Relaxed structures: Nb2Pt9Al

In Nb2Pt9Al, one Pt atom in 18 (site 3 of 4) was replaced by Zn or Au. All runs used one cell of 24 atoms, in which the atoms and the lattice relaxed.

Nb2Pt9Al (P4/mmm), relaxed in r2SCAN+D3(BJ):
{"group": "P4/mmm", "cell": {"a": 3.929, "c": 11.802}, "sites": [["Al", "1a", 0, 0, 0], ["Nb", "2g", 0, 0, 0.3278], ["Pt", "1c", 0.5, 0.5, 0], ["Pt", "2e", 0, 0.5, 0.5], ["Pt", "2h", 0.5, 0.5, 0.3329], ["Pt", "4i", 0, 0.5, 0.1662]]}

Nb2Pt9Al (P4/mmm), relaxed in HSE06:
{"group": "P4/mmm", "cell": {"a": 3.932, "c": 11.836}, "sites": [["Al", "1a", 0, 0, 0], ["Nb", "2g", 0, 0, 0.3274], ["Pt", "1c", 0.5, 0.5, 0], ["Pt", "2e", 0, 0.5, 0.5], ["Pt", "2h", 0.5, 0.5, 0.334], ["Pt", "4i", 0, 0.5, 0.1674]]}

Zn substituting for Pt (site 3 of 4) in Nb2Pt9Al (P4/mmm), 1 in 18, relaxed in r2SCAN:
{"group": "I4mm", "cell": {"a": 5.594, "c": 23.553}, "sites": [["Al", "4b", 0, 0.5, 0.0001], ["Nb", "4b", 0, 0.5, 0.1641], ["Nb", "4b", 0, 0.5, 0.3359], ["Pt", "2a", 0, 0, 0.0009], ["Pt", "2a", 0, 0, 0.3331], ["Pt", "2a", 0, 0, 0.5002], ["Pt", "2a", 0, 0, 0.6655], ["Pt", "2a", 0, 0, 0.8331], ["Pt", "8c", 0.2484, 0.2484, 0.7485], ["Pt", "8c", 0.2491, 0.2491, 0.0842], ["Pt", "8c", 0.2496, 0.2496, 0.917], ["Zn", "2a", 0, 0, 0.1683]]}

Zn substituting for Pt (site 3 of 4) in Nb2Pt9Al (P4/mmm), 1 in 18, relaxed in PBEsol:
{"group": "I4mm", "cell": {"a": 5.562, "c": 23.463}, "sites": [["Al", "4b", 0, 0.5, 0.0001], ["Nb", "4b", 0, 0.5, 0.1643], ["Nb", "4b", 0, 0.5, 0.3356], ["Pt", "2a", 0, 0, 0.0008], ["Pt", "2a", 0, 0, 0.3333], ["Pt", "2a", 0, 0, 0.5001], ["Pt", "2a", 0, 0, 0.6657], ["Pt", "2a", 0, 0, 0.8332], ["Pt", "8c", 0.2483, 0.2483, 0.7488], ["Pt", "8c", 0.2493, 0.2493, 0.0842], ["Pt", "8c", 0.2497, 0.2497, 0.9168], ["Zn", "2a", 0, 0, 0.1679]]}

Zn substituting for Pt (site 3 of 4) in Nb2Pt9Al (P4/mmm), 1 in 18, relaxed in r2SCAN+D3(BJ):
{"group": "I4mm", "cell": {"a": 5.567, "c": 23.443}, "sites": [["Al", "4b", 0, 0.5, 0.0001], ["Nb", "4b", 0, 0.5, 0.1642], ["Nb", "4b", 0, 0.5, 0.3359], ["Pt", "2a", 0, 0, 0.0009], ["Pt", "2a", 0, 0, 0.3332], ["Pt", "2a", 0, 0, 0.5002], ["Pt", "2a", 0, 0, 0.6655], ["Pt", "2a", 0, 0, 0.8332], ["Pt", "8c", 0.2487, 0.2487, 0.7485], ["Pt", "8c", 0.2491, 0.2491, 0.084], ["Pt", "8c", 0.2497, 0.2497, 0.9172], ["Zn", "2a", 0, 0, 0.1679]]}

Zn substituting for Pt (site 3 of 4) in Nb2Pt9Al (P4/mmm), 1 in 18, relaxed in HSE06:
{"group": "I4mm", "cell": {"a": 5.58, "c": 23.476}, "sites": [["Al", "4b", 0, 0.5, 0.0001], ["Nb", "4b", 0, 0.5, 0.1642], ["Nb", "4b", 0, 0.5, 0.3363], ["Pt", "2a", 0, 0, 0.001], ["Pt", "2a", 0, 0, 0.3329], ["Pt", "2a", 0, 0, 0.5003], ["Pt", "2a", 0, 0, 0.6656], ["Pt", "2a", 0, 0, 0.8322], ["Pt", "8c", 0.2478, 0.2478, 0.7484], ["Pt", "8c", 0.2495, 0.2495, 0.0846], ["Pt", "8c", 0.2496, 0.2496, 0.9167], ["Zn", "2a", 0, 0, 0.1686]]}

Au substituting for Pt (site 3 of 4) in Nb2Pt9Al (P4/mmm), 1 in 18, relaxed in r2SCAN:
{"group": "I4mm", "cell": {"a": 5.601, "c": 23.689}, "sites": [["Al", "4b", 0, 0.5, 0.4996], ["Au", "2a", 0, 0, 0.1671], ["Nb", "4b", 0, 0.5, 0.1638], ["Nb", "4b", 0, 0.5, 0.3364], ["Pt", "2a", 0, 0, 0.0003], ["Pt", "2a", 0, 0, 0.3333], ["Pt", "2a", 0, 0, 0.4994], ["Pt", "2a", 0, 0, 0.6664], ["Pt", "2a", 0, 0, 0.834], ["Pt", "8c", 0.2472, 0.2472, 0.7505], ["Pt", "8c", 0.2487, 0.2487, 0.5826], ["Pt", "8c", 0.2498, 0.2498, 0.9169]]}

Au substituting for Pt (site 3 of 4) in Nb2Pt9Al (P4/mmm), 1 in 18, relaxed in PBEsol:
{"group": "I4mm", "cell": {"a": 5.572, "c": 23.569}, "sites": [["Al", "4b", 0, 0.5, 0.4996], ["Au", "2a", 0, 0, 0.1671], ["Nb", "4b", 0, 0.5, 0.1641], ["Nb", "4b", 0, 0.5, 0.3361], ["Pt", "2a", 0, 0, 0.0003], ["Pt", "2a", 0, 0, 0.3334], ["Pt", "2a", 0, 0, 0.4994], ["Pt", "2a", 0, 0, 0.6664], ["Pt", "2a", 0, 0, 0.8341], ["Pt", "8c", 0.2472, 0.2472, 0.7504], ["Pt", "8c", 0.2488, 0.2488, 0.5828], ["Pt", "8c", 0.2499, 0.2499, 0.9167]]}

Au substituting for Pt (site 3 of 4) in Nb2Pt9Al (P4/mmm), 1 in 18, relaxed in r2SCAN+D3(BJ):
{"group": "I4mm", "cell": {"a": 5.575, "c": 23.573}, "sites": [["Al", "4b", 0, 0.5, 0.4996], ["Au", "2a", 0, 0, 0.167], ["Nb", "4b", 0, 0.5, 0.1639], ["Nb", "4b", 0, 0.5, 0.3363], ["Pt", "2a", 0, 0, 0.0003], ["Pt", "2a", 0, 0, 0.3334], ["Pt", "2a", 0, 0, 0.4994], ["Pt", "2a", 0, 0, 0.6663], ["Pt", "2a", 0, 0, 0.8341], ["Pt", "8c", 0.2474, 0.2474, 0.7504], ["Pt", "8c", 0.2488, 0.2488, 0.5825], ["Pt", "8c", 0.2499, 0.2499, 0.9171]]}

Au substituting for Pt (site 3 of 4) in Nb2Pt9Al (P4/mmm), 1 in 18, relaxed in HSE06:
{"group": "I4mm", "cell": {"a": 5.581, "c": 23.642}, "sites": [["Al", "4b", 0, 0.5, 0.4997], ["Au", "2a", 0, 0, 0.1677], ["Nb", "4b", 0, 0.5, 0.1637], ["Nb", "4b", 0, 0.5, 0.3367], ["Pt", "2a", 0, 0, 0.0003], ["Pt", "2a", 0, 0, 0.3329], ["Pt", "2a", 0, 0, 0.4993], ["Pt", "2a", 0, 0, 0.6667], ["Pt", "2a", 0, 0, 0.8333], ["Pt", "8c", 0.247, 0.247, 0.7504], ["Pt", "8c", 0.2487, 0.2487, 0.583], ["Pt", "8c", 0.2497, 0.2497, 0.9165]]}
